Trigonal HfTi4Se5Te5 from first principles

The starting structure is that of HfTi4Se10 (P-3m1), with half of the Se replaced by Te in one ordered arrangement.

How was it computed?
r2SCAN+rVV10: meta-GGA DFT (VASP), gave the structure
HSE06: hybrid DFT (VASP), at the r2SCAN+rVV10 geometry
rev-vdW-DF2: plane-wave DFT (VASP), relaxed for itself

Computing times, on virtual CPUs of a shared Intel Xeon server
Method | k-points | One run
r2SCAN+rVV10 (VASP) | 10×10×1 | 3.7 min on 16 CPUs
rev-vdW-DF2 (VASP) | 10×10×1 | 4.3 min on 12 CPUs
SCAN+rVV10 (VASP) | 10×10×1 | 10 min on 2 CPUs
HSE06 (VASP) | 10×10×1 | 33 min on 16 CPUs
One run is the wall time to compute the 15-atom cell from scratch, at fixed geometry with those k-points, plus any analysis of its bands, orbitals and charges, which differs between methods. HSE06 (VASP) takes its exact exchange from every second k-point along each axis.

HSE06 tends to make a metal's bands too wide and its moments too large, so a GGA is often nearer to measurement. The density of states is a broadened average over interpolated bands, and can be 20% or more from the value at the Fermi level itself.

Where are the atoms?
The crystal is trigonal, P3m1 (No. 156), with a = 3.702 Å, c = 32.223 Å. Its sites are Ti 1a (0, 0, 0.2811), 1a (0, 0, 0.0994), 1a (0, 0, 0.9179), 1a (0, 0, 0.6980); Se 1c (2/3, 1/3, 0.2384), 1c (2/3, 1/3, 0.0541), 1c (2/3, 1/3, 0.6550), 1b (1/3, 2/3, 0.1447), 1b (1/3, 2/3, 0.9605); Te 1c (2/3, 1/3, 0.8619), 1c (2/3, 1/3, 0.4415), 1b (1/3, 2/3, 0.7538), 1b (1/3, 2/3, 0.5573), 1b (1/3, 2/3, 0.3370); Hf 1a (0, 0, 0.4993).

What does the calculation predict?
Property | Method and value
Formation energy (eV/atom) | r2SCAN+rVV10 gives −1.082, rev-vdW-DF2 gives −0.937
Volume per atom (Å³) | r2SCAN+rVV10 gives 25.50, rev-vdW-DF2 gives 24.76
Density of states within 0.4 eV of E_F (states/eV per atom) | r2SCAN+rVV10 gives 0.42, HSE06 gives 0.28, rev-vdW-DF2 gives 0.49

It has no band gap in r2SCAN+rVV10, and the states at the Fermi level are mainly Ti d. It has none in HSE06 either.